Relaxed structures: Ta3Hf2C5

The amount of O in Ta3Hf2C5 was varied, by putting it in place of one C atom (next to 6 Ta) in cells of 50, 20 and 10 atoms. In each cell the atoms and the lattice relaxed.

Ta3Hf2C5 (I4/mmm), relaxed in LAK (VASP):
{"group": "I4/mmm", "cell": {"a": 3.223, "c": 22.747}, "sites": [["C", "2b", 0, 0, 0.5], ["C", "4e", 0, 0, 0.098], ["C", "4e", 0, 0, 0.3024], ["Hf", "4e", 0, 0, 0.1994], ["Ta", "2a", 0, 0, 0], ["Ta", "4e", 0, 0, 0.4006]]}

O substituting for C (next to 6 Ta) in Ta3Hf2C5 (I4/mmm), 4% O, relaxed in r2SCAN (VASP):
{"group": "I4/m", "cell": {"a": 7.179, "c": 22.628}, "sites": [["C", "4e", 0, 0, 0.1967], ["C", "4e", 0, 0, 0.4019], ["C", "8h", 0.1018, 0.3014, 0.5], ["C", "16i", 0.0991, 0.2972, 0.098], ["C", "16i", 0.0999, 0.2999, 0.3024], ["Hf", "4e", 0, 0, 0.3016], ["Hf", "16i", 0.1016, 0.3021, 0.1998], ["O", "2a", 0, 0, 0], ["Ta", "2b", 0, 0, 0.5], ["Ta", "4e", 0, 0, 0.1051], ["Ta", "8h", 0.118, 0.3184, 0], ["Ta", "16i", 0.1072, 0.3031, 0.4006]]}

O substituting for C (next to 6 Ta) in Ta3Hf2C5 (I4/mmm), 4% O, relaxed in PBEsol (VASP):
{"group": "I4/m", "cell": {"a": 7.133, "c": 22.511}, "sites": [["C", "4e", 0, 0, 0.1969], ["C", "4e", 0, 0, 0.4019], ["C", "8h", 0.102, 0.3013, 0.5], ["C", "16i", 0.0992, 0.2976, 0.098], ["C", "16i", 0.0998, 0.2999, 0.3024], ["Hf", "4e", 0, 0, 0.3014], ["Hf", "16i", 0.1012, 0.3017, 0.1997], ["O", "2a", 0, 0, 0], ["Ta", "2b", 0, 0, 0.5], ["Ta", "4e", 0, 0, 0.1046], ["Ta", "8h", 0.1147, 0.3171, 0], ["Ta", "16i", 0.1051, 0.3022, 0.4006]]}

O substituting for C (next to 6 Ta) in Ta3Hf2C5 (I4/mmm), 10% O, relaxed in r2SCAN (VASP):
20
Lattice="3.2011 3.2011 0 3.2027 -3.2027 0 -1.6005 -1.6005 -11.3352" pbc="T T T"
C 1.601 -1.601 -9.101
Ta 3.202 -0.001 -9.11
C 1.601 1.601 -9.115
Ta 0 0 -8.969
C 0 0 -6.863
C 3.202 -0.001 -6.853
Hf 1.601 -1.601 -6.811
Hf 1.601 1.601 -6.804
C 1.601 -1.601 -4.482
Hf 0 0 -4.531
Hf 3.202 -0.001 -4.524
C 1.601 1.601 -4.472
Ta 1.601 1.601 -2.367
Ta 1.601 -1.601 -2.226
C 0 0 -2.221
C 3.202 -0.001 -2.235
C 1.601 -1.601 0
Ta 0 0 0
Ta 3.202 -0.001 0
O 1.601 1.601 0

O substituting for C (next to 6 Ta) in Ta3Hf2C5 (I4/mmm), 10% O, relaxed in PBEsol (VASP):
20
Lattice="3.1817 3.1817 0 3.183 -3.183 0 -1.5909 -1.5909 -11.2748" pbc="T T T"
C 1.592 -1.592 -9.051
Ta 3.182 -0.001 -9.057
C 1.591 1.591 -9.062
Ta 0 0 -8.935
Hf 1.592 -1.592 -6.776
C 0 0 -6.825
C 3.182 -0.001 -6.818
Hf 1.591 1.591 -6.768
C 1.592 -1.592 -4.457
Hf 0 0 -4.506
Hf 3.182 -0.001 -4.499
C 1.591 1.591 -4.449
Ta 1.591 1.591 -2.34
Ta 1.592 -1.592 -2.217
C 0 0 -2.213
C 3.182 -0.001 -2.224
C 1.592 -1.592 0
Ta 0 0 0
Ta 3.182 -0.001 0
O 1.591 1.591 0

O substituting for C (next to 6 Ta) in Ta3Hf2C5 (I4/mmm), 20% O, relaxed in r2SCAN (VASP):
10
Lattice="0 -3.2016 0 -3.2016 0 0 1.6008 -1.6008 -11.3597" pbc="T T T"
C -1.601 -1.601 -9.137
Ta 0 -3.202 -8.986
C 0 -3.202 -6.874
Hf -1.601 -1.601 -6.809
Hf 0 -3.202 -4.55
C -1.601 -1.601 -4.485
Ta -1.601 -1.601 -2.374
C 0 -3.202 -2.222
O -1.601 -1.601 0
Ta 0 0 0

O substituting for C (next to 6 Ta) in Ta3Hf2C5 (I4/mmm), 20% O, relaxed in PBEsol (VASP):
10
Lattice="0 -3.1817 0 -3.1817 0 0 1.5908 -1.5908 -11.2972" pbc="T T T"
C -1.591 -1.591 -9.08
Ta 0 -3.182 -8.952
C 0 -3.182 -6.836
Hf -1.591 -1.591 -6.774
Hf 0 -3.182 -4.523
C -1.591 -1.591 -4.461
Ta -1.591 -1.591 -2.346
C 0 -3.182 -2.217
O -1.591 -1.591 0
Ta 0 0 0

O substituting for C (next to 6 Ta) in Ta3Hf2C5 (I4/mmm), 20% O, relaxed in LAK (VASP):
10
Lattice="0 -3.2243 0 -3.2243 0 0 1.6122 -1.6122 -11.4326" pbc="T T T"
C -1.612 -1.612 -9.197
Ta 0 -3.224 -9.031
C 0 -3.224 -6.917
Hf -1.612 -1.612 -6.85
Hf 0 -3.224 -4.583
C -1.612 -1.612 -4.515
Ta -1.612 -1.612 -2.402
C 0 -3.224 -2.236
O -1.612 -1.612 0
Ta 0 0 0
